NiAg2Cu4 (R3m)

The starting structure is that of Cu (Fm-3m), with 1/7 of the Cu replaced by Ni and 2/7 of the Cu replaced by Ag in one ordered arrangement.

The geometry is from r2SCAN (our DFT code, 500 eV cutoff) under symmetry constraints. Values from PBEsol (our DFT code) and the machine-learned potential PET-OMat-S follow a separate relaxation.

Computing times, on virtual CPUs of a shared AMD EPYC server
Method | k-points | One run
r2SCAN (our DFT code) | 16×16×16 | 2.7 min on 6 CPUs
r2SCAN (VASP) | 16×16×16 | not given
PBEsol (our DFT code) | 16×16×16 | 3.9 min on 4 CPUs
OFR2 (VASP) | 16×16×16 | not given
PET-OMat-S | n/a | under 1 s on 1 CPU
PBEsol+DMFT (w2dynamics) | 14×14×14 | not given
One run is the wall time to compute the 7-atom cell from scratch, at fixed geometry with those k-points, plus any analysis of its bands, orbitals and charges, which differs between methods. DMFT's k-points and times are for primitive cells, which can have fewer atoms, and one run covers its bands and all the iterations of its loop.

r2SCAN tends to overstate a metal's moments. The density of states is a broadened average over interpolated bands, and can be 20% or more from the value at the Fermi level itself. The spins were started parallel, and another order may lie lower.

data_NiAg2Cu4
_symmetry_space_group_name_H-M 'R3m'
_symmetry_Int_Tables_number 160
_cell_length_a 2.666
_cell_length_b 2.666
_cell_length_c 44.711
_cell_angle_alpha 90
_cell_angle_beta 90
_cell_angle_gamma 120
loop_
_atom_site_label
_atom_site_fract_x
_atom_site_fract_y
_atom_site_fract_z
Ni1 0 0 0.4359
Cu1 0 0 0.1457
Cu2 0 0 0.8567
Cu3 0 0 0.5677
Cu4 0 0 0.2786
Ag1 0 0 0.9959
Ag2 0 0 0.7195

At 0 K, PET-OMat-S finds no imaginary vibration at the zone centre. In r2SCAN it is unstable against its elements.

Formation energy (eV/atom): r2SCAN gives 0.141, PBEsol gives 0.122, PET-OMat-S gives 0.119
Spin moment per atom (μB): r2SCAN gives 0.06, PBEsol gives 0.00
Volume per atom (Å³): r2SCAN gives 13.11, PBEsol gives 12.85, PET-OMat-S gives 13.48
Bulk modulus (GPa): PET-OMat-S gives 127
Density of states at E_F (states/eV per atom): r2SCAN gives 0.40, PBEsol gives 0.45

It has no band gap in r2SCAN. Dynamical mean-field theory (PBEsol+DMFT in w2dynamics; U = 8.5 eV and J = 0.93 eV on Ni d) describes the paramagnet at 600 K. Such results depend on U and J. The paramagnet is a Fermi liquid. It has a mass enhancement of 1.7 and no large unscreened d moment.